Relaxed structures: CoCuAl2

In CoCuAl2, every Al atom was replaced by Ga, Ag or In. Each began in the structure of CoCuAl2, and the atoms and the lattice relaxed within its symmetry.

CoCuAl2 (Fm-3m), relaxed in PBEsol:
{"group": "Fm-3m", "cell": {"a": 5.774}, "sites": [["Al", "8c", 0.25, 0.25, 0.25], ["Co", "4a", 0, 0, 0], ["Cu", "4b", 0, 0, 0.5]]}

CoCuGa2 (Fm-3m), held on the lattice of CoCuAl2, spin-polarized, relaxed in PBEsol:
{"group": "Fm-3m", "cell": {"a": 5.774}, "sites": [["Co", "4a", 0, 0, 0], ["Cu", "4b", 0, 0, 0.5], ["Ga", "8c", 0.25, 0.25, 0.25]]}
